Crystal record: UFe4C4 (I4/m)

UFe4C4 was built from UCr4C4 (I4/m) by replacing Cr by Fe.

How was it computed?
We optimised the atoms and lattice with plane-wave PBEsol in our DFT code, keeping the symmetry. For comparison we relaxed it with the hybrid HSE06 (our DFT code).

Computing times, on virtual CPUs of a shared AMD EPYC server
Method | k-points | One run
PBEsol (our DFT code) | 10×10×10 | 2.4 min on 2 CPUs
mBEEF (VASP) | 10×10×10 | not given
r2SCAN (our DFT code) | 10×10×10 | 66 s on 4 CPUs
HSE06 (our DFT code) | 10×10×10 | 8.6 min on 16 CPUs
One run is the wall time to compute the 9-atom cell from scratch, at fixed geometry with those k-points, plus any analysis of its bands, orbitals and charges, which differs between methods.

The formation energy's elemental references include diamond-cubic C. In compounds of U, Np and Pu the orbital moment opposes the spin and is usually the larger, so a spin moment doesn't compare with a measured moment. Several 5f metals to which DFT gives moments, such as δ-Pu and UAl2, really have no magnetic order. Spin-orbit coupling is strong in a 5f shell, and a method leaves it out unless its name or settings say otherwise. Spin-orbit coupling splits 5f bands by about 1 eV, so the gaps, masses and densities of states of a method without it are rough. PBEsol: Without a Hubbard U, the 5f levels lie too near the Fermi level, and PBEsol's volumes for magnetic 5f compounds are typically 4 to 5% below the measured ones. HSE06: A partly filled 5f shell can settle in one of several states, which need not be the lowest, nor the same in every cell. HSE06 tends to make a metal's bands too wide and its moments too large, so a GGA is often nearer to measurement. The density of states is a broadened average over interpolated bands, and can be 20% or more from the value at the Fermi level itself. Bulk UFe4C4 was computed with parallel spins. At its relaxed geometry under PBEsol, the lower of two antiparallel starts ends within 15 meV per magnetic atom, so the true order is left open.

Where are the atoms?
data_UFe4C4
_symmetry_space_group_name_H-M 'I4/m'
_symmetry_Int_Tables_number 87
_cell_length_a 7.608
_cell_length_b 7.608
_cell_length_c 3.035
_cell_angle_alpha 90
_cell_angle_beta 90
_cell_angle_gamma 90
loop_
_atom_site_label
_atom_site_fract_x
_atom_site_fract_y
_atom_site_fract_z
C1 0.4054 0.2572 0
Fe1 0.1723 0.3597 0
U1 0 0 0

What does the calculation predict?
Formation energy (eV/atom): PBEsol gives −0.083
Spin moment per atom (μB): PBEsol gives 0.40, HSE06 gives 1.33
Volume per atom (Å³): PBEsol gives 9.76
Density of states at E_F (states/eV per atom): PBEsol gives 0.98, HSE06 gives 0.28

It has no band gap in PBEsol, and the states at the Fermi level are mainly Fe d and U f. It has none in HSE06 either. LDA+SOC in the program VASP disagrees on the density of states at E_F, giving 1.31 states/eV per atom.

What is known of its stability?
At 0 K, PBEsol finds it unstable against strain.